Crystal record: Au3NbTe4 (Ima2)

Au3NbTe4 was derived from Au3NbTe4 (P-43m) by rearranging the Nb and Au atoms into a pattern of space group Ima2.

VASP relaxed the cell in r2SCAN, with PBE PAW potentials (Nb_sv, Te, Au), a 450 eV cutoff, Gaussian smearing of 0.1 eV. A copy was also relaxed with PBEsol (VASP) and the machine-learned potential SevenNet-0.

Computing times, on virtual CPUs of a shared Intel Xeon server
Method | k-points | One run
r2SCAN (VASP) | 5×5×5 | not given
r2SCAN (GPAW) | 5×5×5 | 32 min on 8 CPUs
PBEsol (VASP) | 5×5×5 | not given
revTPSS (VASP) | 5×5×5 | not given
MVS (VASP) | 5×5×5 | not given
SevenNet-0 | n/a | under 1 s on 1 CPU
One run is the wall time to compute the 16-atom cell from scratch, at fixed geometry with those k-points, plus any analysis of its bands, orbitals and charges, which differs between methods.

An atom moved by 1.5 Å as the cell relaxed, so its bonds may not be those that it was built with. The density of states is a broadened average over interpolated bands, and can be 20% or more from the value at the Fermi level itself.

Orthorhombic, Ima2 (No. 46), with a = 8.266 Å, b = 8.430 Å, c = 13.014 Å
Au 4b (3/4, 0.242, 0.4778), 4a (0, 0, 0.4972), 4b (3/4, 0.122, 0.1746)
Te 4b (1/4, 0.458, 0.4044), 4b (1/4, 0.025, 0.3598), 8c (0.056, 0.274, 0.1463)
Nb 4a (0, 0, 0.0435)

At 0 K, SevenNet-0 finds a vibration that is very soft or unstable. In r2SCAN another ordering, of space group P-43m, lies 195 meV/atom lower.

Method | Formation energy (eV/atom) | Volume per atom (Å³) | Density of states within 0.4 eV of E_F (states/eV per atom)
r2SCAN | −0.117 | 28.34 | 0.45
PBEsol | −0.061 | 26.96 | 0.48
SevenNet-0 | −0.202 | 30.23 | n/a

It has no band gap in r2SCAN, and the states at the Fermi level are mainly Nb d, Te p and Au d.